LaLuCu2O2S2 (P4mm)

This crystal was modelled from LaLuCu2O2Se2 (P4mm) by replacing Se by S.

Our DFT code relaxed the cell in HSE06, with our DFT code's soft PAW datasets, plane waves to 420 eV, Gaussian smearing of 0.02 eV. That geometry also served for the hybrid DSH+SOC (our DFT code). A copy was also relaxed with r2SCAN (our DFT code).

Computing times, on virtual CPUs of a shared AMD EPYC server
Method | k-points | One run
HSE06 (our DFT code) | 6×6×3 | 78 s on 2 CPUs
r2SCAN (our DFT code) | 6×6×3 | 32 s on 1 CPU
mBJ (VASP) | 6×6×3 | not given
rSCAN (GPAW) | 6×6×3 | not given
DSH+SOC (our DFT code) | 4×4×2 | 5.2 min on 2 CPUs
One run is the wall time to compute the 8-atom cell from scratch, at fixed geometry with those k-points, plus any analysis of its bands, orbitals and charges, which differs between methods. One run of DSH+SOC (our DFT code) leaves out the run for its permittivity.

The formation energy's elemental references include the S8 molecule. DSH is the doubly screened hybrid on PBE, with full exact exchange at short range, a share 1/ε∞ at long range, and a range that follows from the valence electrons' density. By the cell's electronic permittivity in r2SCAN, 1/ε∞ is 14.9%.

Property | HSE06 | r2SCAN | DSH+SOC
Band gap (eV) | 2.38 | 1.70 | 2.92
Formation energy (eV/atom) | −2.166 | −2.220 | n/a
Volume per atom (Å³) | 15.91 | 15.72 | n/a
Harmonic-mean electron mass (m_e) | n/a | 0.354 | n/a

In HSE06 the gap is direct. TASK in the program GPAW has no result, as it didn't converge within the allowed steps.

At 0 K, HSE06 finds no imaginary vibration at the zone centre.

data_LaLuCu2O2S2
_symmetry_space_group_name_H-M 'P4mm'
_symmetry_Int_Tables_number 99
_cell_length_a 3.88
_cell_length_b 3.88
_cell_length_c 8.455
_cell_angle_alpha 90
_cell_angle_beta 90
_cell_angle_gamma 90
loop_
_atom_site_label
_atom_site_fract_x
_atom_site_fract_y
_atom_site_fract_z
O1 0 0.5 0.1508
Cu1 0 0.5 0.6301
S1 0 0 0.4664
S2 0.5 0.5 0.8062
La1 0 0 0.9938
Lu1 0.5 0.5 0.2719

La has 4 O at 2.35 Å; Lu has 4 O at 2.19 Å.